Computed properties of CoAuNi (I4mm)

This crystal was derived from FeRhNi (I4mm) by replacing Rh by Au, then replacing Fe by Co.

Our DFT code relaxed the cell in r2SCAN, with our DFT code's soft PAW datasets, plane waves to 500 eV, Gaussian smearing of 0.1 eV. A copy was also relaxed with PBEsol (our DFT code), the machine-learned potential PET-OMat-S and SCAN+rVV10 (VASP).

Computing times, on virtual CPUs of a shared AMD EPYC server
Method | k-points | One run
r2SCAN (our DFT code) | 13×13×13 | 1.9 min on 1 CPU
r2SCAN (VASP) | 13×13×13 | not given
PBEsol (our DFT code) | 13×13×13 | 54 s on 1 CPU
r2SCAN+SOC (VASP) | 13×13×13 | not given
SCAN+rVV10 (VASP) | 13×13×13 | not given
SCAN (VASP) | 13×13×13 | not given
HSE06 (our DFT code) | 11×11×11 | 79 s on 8 CPUs
PET-OMat-S | n/a | under 1 s on 1 CPU
PBEsol+DMFT (w2dynamics) | 20×20×20 | not given
One run is the wall time to compute the 3-atom cell from scratch, at fixed geometry with those k-points, plus any analysis of its bands, orbitals and charges, which differs between methods. DMFT's k-points and times are for primitive cells, which can have fewer atoms, and one run covers its bands and all the iterations of its loop.

r2SCAN tends to overstate a metal's moments. SCAN+rVV10 is the meta-GGA SCAN with nonlocal correlation for dispersion forces. The density of states is a broadened average over interpolated bands, and can be 20% or more from the value at the Fermi level itself. Bulk CoAuNi was computed with parallel spins. At its relaxed geometry under PBEsol, one antiparallel start ends within 15 meV per magnetic atom, so the true order is left open.

Property | r2SCAN | PBEsol | PET-OMat-S | SCAN+rVV10
Formation energy (eV/atom) | 0.148 | 0.144 | 0.131 | 0.105
Spin moment per atom (μB) | 0.88 | 0.80 | n/a | 0.88
Volume per atom (Å³) | 13.11 | 12.75 | 13.30 | 12.67
Bulk modulus (GPa) | n/a | 201 | 166 | n/a
Density of states at E_F (states/eV per atom) | 0.78 | 1.04 | n/a | 0.89
Shear modulus (GPa) | n/a | 75 | 60 | n/a

It has no band gap in r2SCAN, and the states at the Fermi level are mainly Co d and Ni d. The force field EAM disagrees on the shear modulus, giving 38 GPa. BLYP in the program VASP disagrees on the volume per atom, giving 14.28 Å³. Dynamical mean-field theory (PBEsol+DMFT in w2dynamics; U = 7.3 eV and J = 0.88 eV on Co d; U = 8.5 eV and J = 0.93 eV on Ni d) describes the paramagnet at 600 K. Such results depend on U and J. The paramagnet is a bad metal, in which d electrons of Co scatter too strongly to form quasiparticles, so it has no mass enhancement. It has unscreened d moments of up to 1.6 μB.

At 0 K, r2SCAN finds no imaginary vibration at the zone centre. In r2SCAN it is unstable against its elements.

The crystal is tetragonal, I4mm (No. 107), with a = 2.719 Å, c = 10.641 Å. Its sites are Co 2a (0, 0, 0.0111); Ni 2a (0, 0, 0.6455); Au 2a (0, 0, 0.3273).